Relaxed structures: Ag2PbGeO4

In Ag2PbGeO4 at 4 GPa, every Ag atom was replaced by Na, Cu or In. Each began in the structure of Ag2PbGeO4, and the atoms and the lattice relaxed at 4 GPa within its symmetry.

Na2PbGeO4 (P-3m1), at 4 GPa, relaxed in LDA:
{"group": "P-3m1", "cell": {"a": 3.264, "c": 12.729}, "sites": [["Ge", "1a", 0, 0, 0], ["Na", "2d", "1/3", "2/3", 0.238], ["O", "2d", "1/3", "2/3", 0.072], ["O", "2d", "1/3", "2/3", 0.4002], ["Pb", "1b", 0, 0, 0.5]]}

Cu2PbGeO4 (P-3m1), at 4 GPa, relaxed in LDA:
{"group": "P-3m1", "cell": {"a": 3.259, "c": 11.635}, "sites": [["Cu", "2d", "1/3", "2/3", 0.234], ["Ge", "1a", 0, 0, 0], ["O", "2d", "1/3", "2/3", 0.0807], ["O", "2d", "1/3", "2/3", 0.3836], ["Pb", "1b", 0, 0, 0.5]]}

In2PbGeO4 (P-3m1), at 4 GPa, relaxed in LDA:
{"group": "P-3m1", "cell": {"a": 3.089, "c": 14.376}, "sites": [["Ge", "1a", 0, 0, 0], ["In", "2d", "1/3", "2/3", 0.2522], ["O", "2d", "1/3", "2/3", 0.0616], ["O", "2d", "1/3", "2/3", 0.3963], ["Pb", "1b", 0, 0, 0.5]]}
